Relaxed structures: ZrB2

Biaxial strain was applied to ZrB2 in the (10-10) plane. Positive strain is tensile. The atoms and the rest of the lattice relaxed, so that the only stress is the imposed one.

ZrB2 (P6/mmm), -1% biaxial strain in the (10-10) plane, relaxed in r2SCAN (our DFT code):
{"group": "Cmmm", "cell": {"a": 3.135, "b": 5.502, "c": 3.517}, "sites": [["B", "4j", 0, 0.333, 0.5], ["Zr", "2a", 0, 0, 0]]}

ZrB2 (P6/mmm), -1% biaxial strain in the (10-10) plane, relaxed in MS1 (VASP):
{"group": "Cmmm", "cell": {"a": 3.123, "b": 5.481, "c": 3.528}, "sites": [["B", "4j", 0, 0.3331, 0.5], ["Zr", "2a", 0, 0, 0]]}

ZrB2 (P6/mmm), -1% biaxial strain in the (10-10) plane, relaxed in SCAN (VASP):
{"group": "Cmmm", "cell": {"a": 3.129, "b": 5.491, "c": 3.514}, "sites": [["B", "4j", 0, 0.333, 0.5], ["Zr", "2a", 0, 0, 0]]}

ZrB2 (P6/mmm), -1% biaxial strain in the (10-10) plane, relaxed in HSE06 (our DFT code):
{"group": "Cmmm", "cell": {"a": 3.127, "b": 5.487, "c": 3.488}, "sites": [["B", "4j", 0, 0.3331, 0.5], ["Zr", "2a", 0, 0, 0]]}

ZrB2 (P6/mmm), -1% biaxial strain in the (10-10) plane, relaxed in LDA (SIESTA):
{"group": "Cmmm", "cell": {"a": 3.108, "b": 5.455, "c": 3.445}, "sites": [["B", "4j", 0, 0.3332, 0.5], ["Zr", "2a", 0, 0, 0]]}

ZrB2 (P6/mmm), -0.5% biaxial strain in the (10-10) plane, relaxed in r2SCAN (our DFT code):
{"group": "Cmmm", "cell": {"a": 3.151, "b": 5.493, "c": 3.535}, "sites": [["B", "4j", 0, 0.3332, 0.5], ["Zr", "2a", 0, 0, 0]]}

ZrB2 (P6/mmm), -0.5% biaxial strain in the (10-10) plane, relaxed in MS1 (VASP):
{"group": "Cmmm", "cell": {"a": 3.139, "b": 5.472, "c": 3.546}, "sites": [["B", "4j", 0, 0.3332, 0.5], ["Zr", "2a", 0, 0, 0]]}

ZrB2 (P6/mmm), -0.5% biaxial strain in the (10-10) plane, relaxed in SCAN (VASP):
{"group": "Cmmm", "cell": {"a": 3.145, "b": 5.483, "c": 3.532}, "sites": [["B", "4j", 0, 0.3332, 0.5], ["Zr", "2a", 0, 0, 0]]}

ZrB2 (P6/mmm), -0.5% biaxial strain in the (10-10) plane, relaxed in HSE06 (our DFT code):
{"group": "Cmmm", "cell": {"a": 3.143, "b": 5.48, "c": 3.506}, "sites": [["B", "4j", 0, 0.3332, 0.5], ["Zr", "2a", 0, 0, 0]]}

ZrB2 (P6/mmm), -0.5% biaxial strain in the (10-10) plane, relaxed in LDA (SIESTA):
{"group": "Cmmm", "cell": {"a": 3.124, "b": 5.446, "c": 3.462}, "sites": [["B", "4j", 0, 0.3333, 0.5], ["Zr", "2a", 0, 0, 0]]}

ZrB2 (P6/mmm), +0.5% biaxial strain in the (10-10) plane, relaxed in r2SCAN (our DFT code):
{"group": "Cmmm", "cell": {"a": 3.183, "b": 5.477, "c": 3.57}, "sites": [["B", "4j", 0, 0.3335, 0.5], ["Zr", "2a", 0, 0, 0]]}

ZrB2 (P6/mmm), +0.5% biaxial strain in the (10-10) plane, relaxed in MS1 (VASP):
{"group": "Cmmm", "cell": {"a": 3.17, "b": 5.456, "c": 3.582}, "sites": [["B", "4j", 0, 0.3335, 0.5], ["Zr", "2a", 0, 0, 0]]}

ZrB2 (P6/mmm), +0.5% biaxial strain in the (10-10) plane, relaxed in SCAN (VASP):
{"group": "Cmmm", "cell": {"a": 3.176, "b": 5.466, "c": 3.568}, "sites": [["B", "4j", 0, 0.3335, 0.5], ["Zr", "2a", 0, 0, 0]]}

ZrB2 (P6/mmm), +0.5% biaxial strain in the (10-10) plane, relaxed in HSE06 (our DFT code):
{"group": "Cmmm", "cell": {"a": 3.175, "b": 5.465, "c": 3.541}, "sites": [["B", "4j", 0, 0.3334, 0.5], ["Zr", "2a", 0, 0, 0]]}

ZrB2 (P6/mmm), +0.5% biaxial strain in the (10-10) plane, relaxed in LDA (SIESTA):
{"group": "Cmmm", "cell": {"a": 3.155, "b": 5.429, "c": 3.497}, "sites": [["B", "4j", 0, 0.3334, 0.5], ["Zr", "2a", 0, 0, 0]]}

ZrB2 (P6/mmm), +1% biaxial strain in the (10-10) plane, relaxed in r2SCAN (our DFT code):
{"group": "Cmmm", "cell": {"a": 3.198, "b": 5.469, "c": 3.588}, "sites": [["B", "4j", 0, 0.3336, 0.5], ["Zr", "2a", 0, 0, 0]]}

ZrB2 (P6/mmm), +1% biaxial strain in the (10-10) plane, relaxed in vdW-DF-cx (VASP):
{"group": "Cmmm", "cell": {"a": 3.196, "b": 5.465, "c": 3.561}, "sites": [["B", "4j", 0, 0.3335, 0.5], ["Zr", "2a", 0, 0, 0]]}

ZrB2 (P6/mmm), +1% biaxial strain in the (10-10) plane, relaxed in MS1 (VASP):
{"group": "Cmmm", "cell": {"a": 3.186, "b": 5.448, "c": 3.6}, "sites": [["B", "4j", 0, 0.3336, 0.5], ["Zr", "2a", 0, 0, 0]]}

ZrB2 (P6/mmm), +1% biaxial strain in the (10-10) plane, relaxed in SCAN (VASP):
{"group": "Cmmm", "cell": {"a": 3.192, "b": 5.458, "c": 3.585}, "sites": [["B", "4j", 0, 0.3336, 0.5], ["Zr", "2a", 0, 0, 0]]}

ZrB2 (P6/mmm), +1% biaxial strain in the (10-10) plane, relaxed in HSE06 (our DFT code):
{"group": "Cmmm", "cell": {"a": 3.191, "b": 5.458, "c": 3.559}, "sites": [["B", "4j", 0, 0.3335, 0.5], ["Zr", "2a", 0, 0, 0]]}

ZrB2 (P6/mmm), +1% biaxial strain in the (10-10) plane, relaxed in LDA (SIESTA):
{"group": "Cmmm", "cell": {"a": 3.171, "b": 5.421, "c": 3.515}, "sites": [["B", "4j", 0, 0.3334, 0.5], ["Zr", "2a", 0, 0, 0]]}

ZrB2 (P6/mmm), +1% biaxial strain in the (10-10) plane, other dimensions held, relaxed in r2SCAN (our DFT code):
{"group": "Cmmm", "cell": {"a": 3.198, "b": 5.485, "c": 3.588}, "sites": [["B", "4j", 0, 0.3335, 0.5], ["Zr", "2a", 0, 0, 0]]}

ZrB2 (P6/mmm), +1% biaxial strain in the (10-10) plane, other dimensions held, relaxed in MS1 (VASP):
{"group": "Cmmm", "cell": {"a": 3.186, "b": 5.464, "c": 3.6}, "sites": [["B", "4j", 0, 0.3335, 0.5], ["Zr", "2a", 0, 0, 0]]}

ZrB2 (P6/mmm), +1% biaxial strain in the (10-10) plane, other dimensions held, relaxed in SCAN (VASP):
{"group": "Cmmm", "cell": {"a": 3.192, "b": 5.474, "c": 3.585}, "sites": [["B", "4j", 0, 0.3335, 0.5], ["Zr", "2a", 0, 0, 0]]}

ZrB2 (P6/mmm), +1% biaxial strain in the (10-10) plane, other dimensions held, relaxed in HSE06 (our DFT code):
{"group": "Cmmm", "cell": {"a": 3.191, "b": 5.472, "c": 3.559}, "sites": [["B", "4j", 0, 0.3335, 0.5], ["Zr", "2a", 0, 0, 0]]}

ZrB2 (P6/mmm), +1% biaxial strain in the (10-10) plane, other dimensions held, relaxed in LDA (SIESTA):
{"group": "Cmmm", "cell": {"a": 3.171, "b": 5.437, "c": 3.515}, "sites": [["B", "4j", 0, 0.3334, 0.5], ["Zr", "2a", 0, 0, 0]]}
